Relaxed structures: LaCoIr

The amount of Pt in LaCoIr was varied, by putting it in place of one Co atom in cells of 36, 24 and 12 atoms. In each cell the atoms and the lattice relaxed.

LaCoIr (Imma), relaxed in OFR2 (VASP):
{"group": "Imma", "cell": {"a": 5.17, "b": 5.433, "c": 7.291}, "sites": [["Co", "4d", 0.25, 0.25, 0.75], ["Ir", "4a", 0, 0, 0], ["La", "4e", 0, 0.25, 0.3792]]}

Pt substituting for Co in LaCoIr (Imma), 8.33% Pt, relaxed in r2SCAN (our DFT code):
36
Lattice="3.7341 -7.4763 3.6061 -3.6698 -3.5849 7.4539 -7.4028 -3.8472 -3.8899" pbc="T T T"
La -5.582 -5.704 -2.049
Pt -4.621 -2.843 -1.026
La -3.674 -7.528 -0.207
Ir -2.818 -10.33 0.639
Ir -6.462 -6.558 0.769
Co -4.566 -4.736 0.878
Ir -2.69 -2.832 0.915
Co -0.92 -0.919 0.919
La -5.57 -9.372 1.642
La -1.835 -5.634 1.762
Ir -2.815 -8.38 2.594
Co -4.598 -6.515 2.661
Ir 0.947 -4.657 2.722
Ir -6.456 -4.635 2.701
Co -0.896 -2.762 2.774
La -3.679 -11.237 3.502
La 0.073 -7.458 3.603
La -7.342 -7.439 3.557
La -3.629 -3.676 3.672
Ir -6.442 -10.252 4.448
Co -4.589 -8.373 4.504
Ir -2.737 -6.495 4.56
Co -0.894 -4.604 4.612
La -5.549 -13.071 5.336
La -1.837 -9.308 5.451
La -5.499 -5.51 5.507
Co -4.581 -10.232 6.347
Ir -6.363 -8.367 6.414
Ir 0.965 -8.34 6.407
Co -0.888 -6.45 6.449
Ir -2.741 -4.559 6.492
La -3.608 -7.375 7.366
Co -4.612 -12.01 8.131
Ir -2.717 -10.189 8.239
Co -0.882 -8.295 8.286
Co -0.88 -10.137 10.124

Pt substituting for Co in LaCoIr (Imma), 8.33% Pt, relaxed in PBEsol (our DFT code):
36
Lattice="3.7033 -7.4127 3.589 -3.6429 -3.5689 7.3919 -7.3447 -3.8018 -3.8421" pbc="T T T"
La -5.529 -5.647 -2.014
Pt -4.586 -2.813 -1.008
La -3.65 -7.459 -0.186
Ir -2.792 -10.236 0.66
Ir -6.41 -6.5 0.779
Co -4.538 -4.688 0.875
Ir -2.675 -2.804 0.913
Co -0.913 -0.913 0.913
La -5.518 -9.288 1.65
La -1.818 -5.581 1.758
Ir -2.79 -8.307 2.593
Co -4.568 -6.46 2.655
Ir -6.407 -4.598 2.688
Ir 0.939 -4.619 2.707
Co -0.89 -2.741 2.756
La -3.651 -11.137 3.495
La -7.294 -7.381 3.543
La 0.061 -7.393 3.587
La -3.614 -3.65 3.649
Ir -6.391 -10.166 4.431
Co -4.555 -8.304 4.482
Ir -2.719 -6.442 4.533
Co -0.89 -4.571 4.578
La -5.496 -12.958 5.315
La -1.816 -9.227 5.421
La -5.46 -5.471 5.469
Co -4.543 -10.149 6.309
Ir -6.32 -8.302 6.371
Ir 0.957 -8.276 6.366
Co -0.883 -6.403 6.403
Ir -2.723 -4.531 6.44
La -3.593 -7.32 7.314
Co -4.572 -11.921 8.089
Ir -2.7 -10.108 8.185
Co -0.876 -8.236 8.228
Co -0.876 -10.066 10.05

Pt substituting for Co in LaCoIr (Imma), 12.5% Pt, relaxed in r2SCAN (our DFT code):
{"group": "C2/m", "cell": {"a": 10.432, "b": 10.947, "c": 9.029, "beta": 124.6}, "sites": [["Co", "2c", 0, 0, 0.5], ["Co", "4e", 0.25, 0.25, 0], ["Co", "4g", 0, 0.2518, 0], ["Co", "4i", 0.239, 0, 0.493], ["Ir", "8j", 0.2407, 0.1268, 0.242], ["Ir", "8j", 0.2499, 0.3754, 0.251], ["La", "4i", 0.0623, 0.5, 0.8753], ["La", "4i", 0.0634, 0, 0.8726], ["La", "8j", 0.0603, 0.2485, 0.37], ["Pt", "2d", 0, 0.5, 0.5]]}

Pt substituting for Co in LaCoIr (Imma), 12.5% Pt, relaxed in PBEsol (our DFT code):
{"group": "C2/m", "cell": {"a": 10.357, "b": 10.821, "c": 8.963, "beta": 124.67}, "sites": [["Co", "2c", 0, 0, 0.5], ["Co", "4e", 0.25, 0.25, 0], ["Co", "4g", 0, 0.2522, 0], ["Co", "4i", 0.2405, 0, 0.4945], ["Ir", "8j", 0.2414, 0.1268, 0.2423], ["Ir", "8j", 0.25, 0.1246, 0.7491], ["La", "4i", 0.0625, 0.5, 0.8758], ["La", "4i", 0.0633, 0, 0.8733], ["La", "8j", 0.0607, 0.2486, 0.371], ["Pt", "2d", 0, 0.5, 0.5]]}

Pt substituting for Co in LaCoIr (Imma), 25% Pt, relaxed in r2SCAN (our DFT code):
12
Lattice="-0.0534 3.7084 -3.7084 0 3.8723 3.8723 7.4963 -0.053 0.053" pbc="T T T"
Co 6.519 2.735 -2.735
La 1.803 1.836 -1.836
La 5.583 5.595 -1.723
Co 6.546 0.881 -0.881
Ir 4.71 2.738 -0.82
Pt 2.771 4.698 -0.825
La 3.793 -0.021 0.021
La 7.455 3.747 0.126
Ir 0.886 0.995 0.924
Co 2.798 2.843 1.029
Ir 4.71 4.692 1.134
Ir 0.886 2.949 2.877

Pt substituting for Co in LaCoIr (Imma), 25% Pt, relaxed in PBEsol (our DFT code):
12
Lattice="-0.0488 3.6801 -3.6801 0 3.8291 3.8291 7.4346 -0.0484 0.0484" pbc="T T T"
Co 6.469 2.718 -2.718
La 1.799 1.824 -1.824
La 5.544 5.551 -1.722
Co 6.493 0.878 -0.878
Ir 4.671 2.721 -0.825
Pt 2.751 4.657 -0.827
La 3.753 -0.02 0.02
La 7.393 3.714 0.116
Ir 0.88 0.979 0.917
Co 2.776 2.816 1.013
Ir 4.671 4.654 1.108
Ir 0.88 2.912 2.851

Pt substituting for Co in LaCoIr (Imma), 25% Pt, relaxed in OFR2 (VASP):
12
Lattice="-0.053 3.68 -3.68 0 3.8487 3.8487 7.4457 -0.0526 0.0526" pbc="T T T"
Co 6.475 2.714 -2.714
La 1.794 1.823 -1.823
La 5.546 5.556 -1.707
Co 6.502 0.874 -0.874
Ir 4.678 2.72 -0.813
Pt 2.752 4.665 -0.816
La 3.764 -0.022 0.022
La 7.405 3.721 0.128
Ir 0.88 0.987 0.919
Co 2.779 2.825 1.024
Ir 4.678 4.662 1.129
Ir 0.88 2.93 2.862
